Relaxed structures: ScPtSb

In ScPtSb, one Sc atom in 16 was replaced by Ca, Zr or Hf. All runs used one cell of 48 atoms, in which the atoms and the lattice relaxed.

ScPtSb (F-43m), relaxed in r2SCAN+D3(BJ)-ATM:
{"group": "F-43m", "cell": {"a": 6.33}, "sites": [["Pt", "4d", 0.25, 0.25, 0.75], ["Sb", "4a", 0, 0, 0], ["Sc", "4b", 0, 0, 0.5]]}

Ca substituting for Sc in ScPtSb (F-43m), 1 in 16, relaxed in r2SCAN:
{"group": "I-43m", "cell": {"a": 12.737}, "sites": [["Ca", "2a", 0, 0, 0], ["Pt", "8c", 0.1308, 0.1308, 0.8692], ["Pt", "24g", 0.1246, 0.3753, 0.6247], ["Sb", "8c", 0.2476, 0.2476, 0.2476], ["Sb", "12d", 0, 0.25, 0.5], ["Sb", "12e", 0, 0, 0.2506], ["Sc", "6b", 0, 0, 0.5], ["Sc", "24g", 0.001, 0.2501, 0.7499]]}

Ca substituting for Sc in ScPtSb (F-43m), 1 in 16, relaxed in PBEsol:
{"group": "I-43m", "cell": {"a": 12.655}, "sites": [["Ca", "2a", 0, 0, 0], ["Pt", "8c", 0.1303, 0.1303, 0.8697], ["Pt", "24g", 0.1246, 0.3753, 0.6247], ["Sb", "8c", 0.2477, 0.2477, 0.2477], ["Sb", "12d", 0, 0.25, 0.5], ["Sb", "12e", 0, 0, 0.2505], ["Sc", "6b", 0, 0, 0.5], ["Sc", "24g", 0.0009, 0.2501, 0.7499]]}

Ca substituting for Sc in ScPtSb (F-43m), 1 in 16, relaxed in r2SCAN+D3(BJ)-ATM:
{"group": "I-43m", "cell": {"a": 12.693}, "sites": [["Ca", "2a", 0, 0, 0], ["Pt", "8c", 0.1306, 0.1306, 0.8694], ["Pt", "24g", 0.1246, 0.3753, 0.6247], ["Sb", "8c", 0.2477, 0.2477, 0.2477], ["Sb", "12d", 0, 0.25, 0.5], ["Sb", "12e", 0, 0, 0.2505], ["Sc", "6b", 0, 0, 0.5], ["Sc", "24g", 0.001, 0.2501, 0.7499]]}

Zr substituting for Sc in ScPtSb (F-43m), 1 in 16, relaxed in r2SCAN:
{"group": "I-43m", "cell": {"a": 12.713}, "sites": [["Pt", "8c", 0.1237, 0.1237, 0.8763], ["Pt", "24g", 0.1249, 0.3748, 0.6252], ["Sb", "8c", 0.2495, 0.2495, 0.7505], ["Sb", "12d", 0, 0.25, 0.5], ["Sb", "12e", 0, 0, 0.2519], ["Sc", "6b", 0, 0, 0.5], ["Sc", "24g", 0.0003, 0.2503, 0.2503], ["Zr", "2a", 0, 0, 0]]}

Zr substituting for Sc in ScPtSb (F-43m), 1 in 16, relaxed in PBEsol:
{"group": "I-43m", "cell": {"a": 12.631}, "sites": [["Pt", "8c", 0.1239, 0.1239, 0.8761], ["Pt", "24g", 0.1249, 0.3748, 0.6252], ["Sb", "8c", 0.2496, 0.2496, 0.7504], ["Sb", "12d", 0, 0.25, 0.5], ["Sb", "12e", 0, 0, 0.2518], ["Sc", "6b", 0, 0, 0.5], ["Sc", "24g", 0.0003, 0.2503, 0.2503], ["Zr", "2a", 0, 0, 0]]}

Zr substituting for Sc in ScPtSb (F-43m), 1 in 16, relaxed in r2SCAN+D3(BJ)-ATM:
{"group": "I-43m", "cell": {"a": 12.669}, "sites": [["Pt", "8c", 0.1238, 0.1238, 0.8762], ["Pt", "24g", 0.1249, 0.3748, 0.6252], ["Sb", "8c", 0.2495, 0.2495, 0.7505], ["Sb", "12d", 0, 0.25, 0.5], ["Sb", "12e", 0, 0, 0.2519], ["Sc", "6b", 0, 0, 0.5], ["Sc", "24g", 0.0003, 0.2503, 0.2503], ["Zr", "2a", 0, 0, 0]]}

Hf substituting for Sc in ScPtSb (F-43m), 1 in 16, relaxed in r2SCAN:
{"group": "I-43m", "cell": {"a": 12.71}, "sites": [["Hf", "2a", 0, 0, 0], ["Pt", "8c", 0.1226, 0.1226, 0.8774], ["Pt", "24g", 0.1249, 0.3747, 0.6253], ["Sb", "8c", 0.2492, 0.2492, 0.7508], ["Sb", "12d", 0, 0.25, 0.5], ["Sb", "12e", 0, 0, 0.2518], ["Sc", "6b", 0, 0, 0.5], ["Sc", "24g", 0.0005, 0.2502, 0.2502]]}

Hf substituting for Sc in ScPtSb (F-43m), 1 in 16, relaxed in PBEsol:
{"group": "I-43m", "cell": {"a": 12.629}, "sites": [["Hf", "2a", 0, 0, 0], ["Pt", "8c", 0.1229, 0.1229, 0.8771], ["Pt", "24g", 0.1249, 0.3747, 0.6253], ["Sb", "8c", 0.2493, 0.2493, 0.7507], ["Sb", "12d", 0, 0.25, 0.5], ["Sb", "12e", 0, 0, 0.2518], ["Sc", "6b", 0, 0, 0.5], ["Sc", "24g", 0.0004, 0.2502, 0.2502]]}

Hf substituting for Sc in ScPtSb (F-43m), 1 in 16, relaxed in r2SCAN+D3(BJ)-ATM:
{"group": "I-43m", "cell": {"a": 12.666}, "sites": [["Hf", "2a", 0, 0, 0], ["Pt", "8c", 0.1228, 0.1228, 0.8772], ["Pt", "24g", 0.1249, 0.3747, 0.6253], ["Sb", "8c", 0.2492, 0.2492, 0.7508], ["Sb", "12d", 0, 0.25, 0.5], ["Sb", "12e", 0, 0, 0.2518], ["Sc", "6b", 0, 0, 0.5], ["Sc", "24g", 0.0004, 0.2502, 0.2502]]}
